Relaxed structures: K3NaCrCl6

Hydrostatic pressure was applied to K3NaCrCl6. The atoms and the lattice relaxed at each pressure.

K3NaCrCl6 (R-3m), at 2 GPa, spin-polarized, relaxed in r2SCAN (VASP):
{"group": "R-3m", "cell": {"a": 12.321, "c": 6.559}, "sites": [["Cl", "18h", 0.0946, 0.1892, 0.7266], ["Cr", "3b", 0, 0, 0.5], ["K", "9e", 0, 0.5, 0], ["Na", "3a", 0, 0, 0]]}

K3NaCrCl6 (R-3m), at 2 GPa, spin-polarized, relaxed in PBEsol (VASP):
{"group": "R-3m", "cell": {"a": 12.154, "c": 6.578}, "sites": [["Cl", "18h", 0.0949, 0.1898, 0.7227], ["Cr", "3b", 0, 0, 0.5], ["K", "9e", 0, 0.5, 0], ["Na", "3a", 0, 0, 0]]}

K3NaCrCl6 (R-3m), at 2 GPa, spin-polarized, relaxed in LDA (CP2K):
{"group": "R-3m", "cell": {"a": 11.923, "c": 6.476}, "sites": [["Cl", "18h", 0.0956, 0.1912, 0.7238], ["Cr", "3b", 0, 0, 0.5], ["K", "9e", 0, 0.5, 0], ["Na", "3a", 0, 0, 0]]}

K3NaCrCl6 (R-3m), at 4 GPa, spin-polarized, relaxed in r2SCAN (VASP):
{"group": "R-3m", "cell": {"a": 12.074, "c": 6.395}, "sites": [["Cl", "18h", 0.0959, 0.1918, 0.7312], ["Cr", "3b", 0, 0, 0.5], ["K", "9e", 0, 0.5, 0], ["Na", "3a", 0, 0, 0]]}

K3NaCrCl6 (R-3m), at 4 GPa, spin-polarized, relaxed in PBEsol (VASP):
{"group": "R-3m", "cell": {"a": 11.904, "c": 6.411}, "sites": [["Cl", "18h", 0.0962, 0.1925, 0.7276], ["Cr", "3b", 0, 0, 0.5], ["K", "9e", 0, 0.5, 0], ["Na", "3a", 0, 0, 0]]}

K3NaCrCl6 (R-3m), at 4 GPa, spin-polarized, relaxed in LDA (CP2K):
{"group": "R-3m", "cell": {"a": 11.718, "c": 6.325}, "sites": [["Cl", "18h", 0.0967, 0.1934, 0.7284], ["Cr", "3b", 0, 0, 0.5], ["K", "9e", 0, 0.5, 0], ["Na", "3a", 0, 0, 0]]}

K3NaCrCl6 (R-3m), at 8 GPa, spin-polarized, relaxed in r2SCAN (VASP):
{"group": "R-3m", "cell": {"a": 11.743, "c": 6.177}, "sites": [["Cl", "18h", 0.0974, 0.1948, 0.7372], ["Cr", "3b", 0, 0, 0.5], ["K", "9e", 0, 0.5, 0], ["Na", "3a", 0, 0, 0]]}

K3NaCrCl6 (R-3m), at 8 GPa, spin-polarized, relaxed in PBEsol (VASP):
{"group": "R-3m", "cell": {"a": 11.576, "c": 6.184}, "sites": [["Cl", "18h", 0.0978, 0.1957, 0.7341], ["Cr", "3b", 0, 0, 0.5], ["K", "9e", 0, 0.5, 0], ["Na", "3a", 0, 0, 0]]}

K3NaCrCl6 (R-3m), at 8 GPa, spin-polarized, relaxed in LDA (CP2K):
{"group": "R-3m", "cell": {"a": 11.432, "c": 6.111}, "sites": [["Cl", "18h", 0.0981, 0.1961, 0.7346], ["Cr", "3b", 0, 0, 0.5], ["K", "9e", 0, 0.5, 0], ["Na", "3a", 0, 0, 0]]}
